Relaxed structures: MgCu2SiSe3Te

Films of MgCu2SiSe3Te with (010) faces were cut to different thicknesses. Each has the bulk's composition, and bare surfaces. Indices refer to the conventional cell of the ordered crystal (Cm). On the tetragonal axes of the simpler crystal in which Se and Te aren't told apart, (010) is of the type {110}. The in-plane lattice was held at the bulk's, and all atoms relaxed.

MgCu2SiSe3Te (Cm), relaxed in PBEsol:
{"group": "Cm", "cell": {"a": 8.181, "b": 8.166, "c": 6.774, "beta": 126.06}, "sites": [["Cu", "4b", 0.4993, 0.2625, 0], ["Mg", "2a", 0.0041, 0.5, 0.536], ["Se", "2a", 0.1128, 0, 0.2548], ["Se", "4b", 0.1412, 0.2254, 0.7759], ["Si", "2a", 0.0199, 0, 0.5175], ["Te", "2a", 0.1406, 0.5, 0.244]]}

MgCu2SiSe3Te (Cm), relaxed in r2SCAN+SOC:
{"group": "Cm", "cell": {"a": 8.22, "b": 8.181, "c": 6.848, "beta": 125.92}, "sites": [["Cu", "4b", 0.4999, 0.2626, 0.0005], ["Mg", "2a", 0.0036, 0.5, 0.5335], ["Se", "2a", 0.1147, 0, 0.2609], ["Se", "4b", 0.1389, 0.2255, 0.7715], ["Si", "2a", 0.02, 0, 0.5183], ["Te", "2a", 0.1425, 0.5, 0.2474]]}

The (010) surface of MgCu2SiSe3Te (Cm), 4.1 Å film, relaxed in HSE06:
8
Lattice="6.9971 -0.0348 0 -1.9839 6.5953 0 0 0 16.8787" pbc="T T F"
Se 3.549 1.514 6.613
Cu 1.888 3.06 7.191
Si 3.889 0.099 8.439
Mg 4.329 3.293 8.439
Se 0.649 4.637 8.439
Te 4.302 6.053 8.439
Cu 1.888 3.06 9.688
Se 3.549 1.514 10.265

The (010) surface of MgCu2SiSe3Te (Cm), 4.1 Å film, relaxed in PBEsol:
8
Lattice="6.8971 0 0 -1.9233 6.495 0 0 0 16.8787" pbc="T T F"
Se 3.485 1.51 6.585
Cu 1.883 3.017 7.228
Si 3.833 0.127 8.439
Mg 4.297 3.276 8.439
Se 0.629 4.545 8.439
Te 4.319 6.029 8.439
Cu 1.883 3.017 9.65
Se 3.485 1.51 10.294

The (010) surface of MgCu2SiSe3Te (Cm), 4.1 Å film, relaxed in r2SCAN:
8
Lattice="6.9566 -0.028 0 -1.9663 6.5587 0 0 0 16.8787" pbc="T T F"
Se 3.512 1.509 6.597
Cu 1.887 3.023 7.228
Si 3.873 0.114 8.439
Mg 4.299 3.302 8.439
Se 0.643 4.586 8.439
Te 4.314 6.066 8.439
Cu 1.887 3.023 9.65
Se 3.512 1.509 10.282

The (010) surface of MgCu2SiSe3Te (Cm), 4.1 Å film, relaxed in r2SCAN+SOC:
8
Lattice="6.9578 -0.0289 0 -1.9675 6.559 0 0 0 16.8787" pbc="T T F"
Se 3.512 1.509 6.596
Cu 1.887 3.022 7.229
Si 3.873 0.114 8.439
Mg 4.3 3.301 8.439
Se 0.641 4.584 8.439
Te 4.315 6.066 8.439
Cu 1.887 3.022 9.65
Se 3.512 1.509 10.282

The (010) surface of MgCu2SiSe3Te (Cm), 8.2 Å film, relaxed in HSE06:
16
Lattice="6.9971 -0.0348 0 -1.9839 6.5953 0 0 0 20.9619" pbc="T T F"
Se 2.276 0.725 6.359
Cu 2.004 2.828 7.172
Te 5.824 0.67 7.995
Si 3.344 0.246 8.233
Se 1.42 4.491 8.637
Mg -0.656 3.101 9.2
Se 2.33 1.059 10.167
Cu -0.018 0.271 10.276
Cu 2.488 3.552 10.686
Se 4.837 4.339 10.795
Mg 1.85 6.381 11.762
Se 5.911 1.176 12.325
Si 5.851 3.526 12.729
Te 1.333 3.985 12.967
Cu 4.51 6.109 13.79
Se 4.783 4.005 14.603

The (010) surface of MgCu2SiSe3Te (Cm), 8.2 Å film, relaxed in PBEsol:
16
Lattice="6.8971 0 0 -1.9233 6.495 0 0 0 20.9619" pbc="T T F"
Se 2.148 0.8 6.381
Cu 2.002 2.783 7.409
Te 5.767 0.707 7.967
Si 3.272 0.384 8.247
Se 1.396 4.498 8.74
Mg -0.406 2.848 9.544
Se 2.237 1.062 10.241
Cu -0.061 0.206 10.255
Cu 2.426 3.454 10.707
Se 4.723 4.309 10.721
Mg 2.081 6.095 11.418
Se 5.806 1.25 12.222
Si 5.759 3.631 12.715
Te 1.356 3.954 12.994
Cu 4.489 6.031 13.553
Se 4.634 4.047 14.581

The (010) surface of MgCu2SiSe3Te (Cm), 8.2 Å film, relaxed in r2SCAN:
16
Lattice="6.9566 -0.028 0 -1.9663 6.5587 0 0 0 20.9619" pbc="T T F"
Se 2.255 0.753 6.356
Cu 2.005 2.796 7.264
Te 5.809 0.648 7.978
Si 3.317 0.279 8.24
Se 1.401 4.468 8.668
Mg -0.61 3.015 9.274
Se 2.302 1.076 10.196
Cu -0.038 0.301 10.265
Cu 2.458 3.566 10.697
Se 4.797 4.341 10.766
Mg 1.886 6.28 11.688
Se 5.862 1.175 12.294
Si 5.812 3.544 12.722
Te 1.347 3.941 12.984
Cu 4.5 6.062 13.698
Se 4.75 4.018 14.606

The (010) surface of MgCu2SiSe3Te (Cm), 8.2 Å film, relaxed in r2SCAN+SOC:
16
Lattice="6.9578 -0.0289 0 -1.9675 6.559 0 0 0 20.9619" pbc="T T F"
Se 2.256 0.755 6.355
Cu 2.007 2.797 7.266
Te 5.81 0.647 7.978
Si 3.316 0.28 8.239
Se 1.398 4.469 8.668
Mg -0.607 3.011 9.28
Se 2.301 1.075 10.197
Cu -0.039 0.3 10.267
Cu 2.457 3.565 10.695
Se 4.796 4.34 10.765
Mg 1.888 6.276 11.682
Se 5.861 1.175 12.294
Si 5.812 3.545 12.723
Te 1.348 3.941 12.984
Cu 4.502 6.062 13.696
Se 4.751 4.02 14.607

The (010) surface of MgCu2SiSe3Te (Cm), 12.2 Å film, relaxed in HSE06:
24
Lattice="6.9971 -0.0348 0 -1.9839 6.5953 0 0 0 25.0452" pbc="T T F"
Se 2.296 0.63 6.42
Cu 2.049 2.774 7.067
Te 5.836 0.601 8.069
Si 3.366 0.165 8.302
Se 1.391 4.415 8.493
Mg -0.692 3.107 9.087
Se 2.331 0.922 10.255
Cu -0.066 0.288 10.381
Cu 2.517 3.338 10.368
Se 4.767 4.296 10.692
Mg 3.462 0.286 12.523
Se 5.937 1.11 12.523
Si 5.832 3.424 12.523
Te 1.268 4.085 12.523
Se 4.767 4.296 14.353
Cu -0.066 0.288 14.664
Cu 2.517 3.338 14.677
Se 2.331 0.922 14.79
Mg -0.692 3.107 15.958
Se 1.391 4.415 16.553
Si 3.366 0.165 16.743
Te 5.836 0.601 16.976
Cu 2.049 2.774 17.978
Se 2.296 0.63 18.625

The (010) surface of MgCu2SiSe3Te (Cm), 12.2 Å film, relaxed in PBEsol:
24
Lattice="6.8971 0 0 -1.9233 6.495 0 0 0 25.0452" pbc="T T F"
Se 2.23 0.666 6.428
Cu 2.077 2.718 7.252
Te 5.816 0.604 8.077
Si 3.332 0.261 8.316
Se 1.364 4.404 8.524
Mg -0.458 2.899 9.396
Se 2.238 0.955 10.287
Cu 6.798 0.24 10.407
Cu 2.44 3.331 10.354
Se 4.655 4.272 10.649
Mg 3.4 0.334 12.523
Se 5.884 1.09 12.523
Si 5.691 3.44 12.523
Te 1.256 4.04 12.523
Se 4.655 4.272 14.396
Cu 6.798 0.24 14.638
Cu 2.44 3.331 14.691
Se 2.238 0.955 14.759
Mg -0.458 2.899 15.65
Se 1.364 4.404 16.521
Si 3.332 0.261 16.729
Te 5.816 0.604 16.968
Cu 2.077 2.718 17.793
Se 2.23 0.666 18.617

The (010) surface of MgCu2SiSe3Te (Cm), 12.2 Å film, relaxed in r2SCAN:
24
Lattice="6.9566 -0.028 0 -1.9663 6.5587 0 0 0 25.0452" pbc="T T F"
Se 2.306 0.654 6.406
Cu 2.067 2.737 7.166
Te 5.835 0.579 8.076
Si 3.353 0.184 8.304
Se 1.366 4.39 8.512
Mg -0.677 3.055 9.14
Se 2.304 0.93 10.269
Cu -0.077 0.304 10.39
Cu 2.483 3.327 10.366
Se 4.712 4.295 10.684
Mg 3.442 0.292 12.523
Se 5.918 1.087 12.523
Si 5.781 3.42 12.523
Te 1.276 4.062 12.523
Se 4.712 4.295 14.361
Cu -0.077 0.304 14.656
Cu 2.483 3.327 14.68
Se 2.304 0.93 14.776
Mg -0.677 3.055 15.905
Se 1.366 4.39 16.533
Si 3.353 0.184 16.741
Te 5.835 0.579 16.969
Cu 2.067 2.737 17.879
Se 2.306 0.654 18.639

The (010) surface of MgCu2SiSe3Te (Cm), 12.2 Å film, relaxed in r2SCAN+SOC:
24
Lattice="6.9578 -0.0289 0 -1.9675 6.559 0 0 0 25.0452" pbc="T T F"
Se 2.306 0.654 6.405
Cu 2.066 2.737 7.166
Te 5.837 0.578 8.076
Si 3.353 0.184 8.304
Se 1.366 4.389 8.512
Mg -0.676 3.055 9.142
Se 2.304 0.93 10.27
Cu -0.076 0.304 10.391
Cu 2.483 3.327 10.365
Se 4.712 4.295 10.684
Mg 3.442 0.292 12.523
Se 5.918 1.087 12.523
Si 5.782 3.42 12.523
Te 1.276 4.062 12.523
Se 4.712 4.295 14.361
Cu -0.076 0.304 14.654
Cu 2.483 3.327 14.68
Se 2.304 0.93 14.776
Mg -0.676 3.055 15.903
Se 1.366 4.389 16.534
Si 3.353 0.184 16.741
Te 5.837 0.578 16.969
Cu 2.066 2.737 17.88
Se 2.306 0.654 18.64

The (010) surface of MgCu2SiSe3Te (Cm), 16.3 Å film, relaxed in HSE06:
32
Lattice="6.9971 -0.0348 0 -1.9839 6.5953 0 0 0 29.1285" pbc="T T F"
Se 2.263 0.585 6.401
Cu 2.001 2.723 7.082
Te 5.815 0.583 8.008
Si 3.353 0.12 8.271
Se 1.387 4.372 8.527
Mg -0.697 3.047 9.148
Se 2.322 0.908 10.214
Cu -0.055 0.249 10.293
Cu 2.544 3.325 10.414
Se 4.79 4.279 10.767
Mg 3.463 0.256 12.445
Se 5.927 1.081 12.408
Si 5.864 3.382 12.594
Te 1.291 4.064 12.575
Cu -0.009 0.108 14.374
Se 4.799 4.224 14.444
Se 2.292 0.944 14.685
Cu 2.497 3.389 14.754
Si 3.357 0.102 16.534
Te 5.781 0.749 16.554
Mg -1.028 3.571 16.683
Se 1.436 4.396 16.72
Se 2.283 0.999 18.362
Cu 0.038 0.045 18.715
Cu 2.452 3.53 18.836
Se 4.828 4.189 18.914
Mg 1.81 6.327 19.98
Se 5.878 1.057 20.601
Si 5.86 3.4 20.858
Te 1.325 3.898 21.121
Cu 4.508 6.003 22.046
Se 4.77 3.865 22.728

The (010) surface of MgCu2SiSe3Te (Cm), 16.3 Å film, relaxed in PBEsol:
32
Lattice="6.8971 0 0 -1.9233 6.495 0 0 0 29.1285" pbc="T T F"
Se 2.162 0.582 6.427
Cu 1.965 2.636 7.257
Te 5.786 0.572 7.994
Si 3.311 0.181 8.29
Se 1.417 4.328 8.617
Mg -0.527 2.869 9.344
Se 2.237 0.936 10.25
Cu 6.819 0.212 10.296
Cu 2.519 3.302 10.478
Se 4.713 4.266 10.741
Se 5.884 1.07 12.384
Mg 3.406 0.321 12.462
Si 5.781 3.393 12.597
Te 1.322 4.035 12.617
Cu -0.017 0.129 14.345
Se 4.697 4.24 14.451
Se 2.21 0.993 14.678
Cu 2.47 3.376 14.784
Si 3.294 0.146 16.532
Te 5.733 0.787 16.512
Mg -1.005 3.568 16.666
Se 1.473 4.317 16.745
Se 2.226 1.018 18.388
Cu 0.032 0.054 18.65
Cu 2.409 3.46 18.833
Se 4.724 4.184 18.879
Mg 1.96 6.116 19.785
Se 5.827 1.081 20.511
Si 5.798 3.428 20.838
Te 1.376 3.819 21.135
Cu 4.452 5.884 21.871
Se 4.649 3.829 22.702

The (010) surface of MgCu2SiSe3Te (Cm), 16.3 Å film, relaxed in r2SCAN:
32
Lattice="6.9566 -0.028 0 -1.9663 6.5587 0 0 0 29.1285" pbc="T T F"
Se 2.266 0.605 6.396
Cu 2.011 2.685 7.178
Te 5.814 0.558 8.013
Si 3.34 0.135 8.278
Se 1.372 4.342 8.56
Mg -0.682 2.994 9.189
Se 2.295 0.917 10.235
Cu -0.066 0.269 10.303
Cu 2.522 3.314 10.429
Se 4.745 4.277 10.756
Se 5.907 1.057 12.409
Mg 3.438 0.268 12.456
Si 5.823 3.375 12.591
Te 1.305 4.046 12.586
Cu -0.015 0.11 14.373
Se 4.751 4.221 14.447
Se 2.256 0.956 14.681
Cu 2.48 3.375 14.756
Si 3.328 0.109 16.537
Te 5.766 0.753 16.543
Mg -1.023 3.561 16.672
Se 1.446 4.35 16.72
Se 2.249 1.011 18.372
Cu 0.027 0.049 18.7
Cu 2.43 3.534 18.826
Se 4.791 4.183 18.894
Mg 1.814 6.259 19.94
Se 5.834 1.049 20.569
Si 5.835 3.401 20.85
Te 1.353 3.851 21.116
Cu 4.506 5.95 21.95
Se 4.761 3.871 22.733

The (010) surface of MgCu2SiSe3Te (Cm), 16.3 Å film, relaxed in r2SCAN+SOC:
32
Lattice="6.9578 -0.0289 0 -1.9675 6.559 0 0 0 29.1285" pbc="T T F"
Se 2.267 0.605 6.394
Cu 2.012 2.684 7.179
Te 5.816 0.557 8.012
Si 3.341 0.135 8.278
Se 1.371 4.342 8.559
Mg -0.68 2.992 9.192
Se 2.295 0.917 10.235
Cu -0.066 0.268 10.304
Cu 2.521 3.313 10.427
Se 4.744 4.276 10.755
Se 5.908 1.056 12.409
Mg 3.439 0.269 12.456
Si 5.823 3.375 12.591
Te 1.305 4.047 12.586
Cu -0.015 0.11 14.372
Se 4.751 4.221 14.448
Se 2.256 0.956 14.681
Cu 2.48 3.375 14.756
Si 3.328 0.11 16.537
Te 5.768 0.753 16.543
Mg -1.024 3.563 16.672
Se 1.445 4.35 16.719
Se 2.249 1.011 18.373
Cu 0.026 0.048 18.701
Cu 2.429 3.533 18.825
Se 4.79 4.182 18.894
Mg 1.815 6.257 19.937
Se 5.834 1.048 20.569
Si 5.836 3.4 20.851
Te 1.354 3.851 21.116
Cu 4.507 5.949 21.949
Se 4.762 3.871 22.734
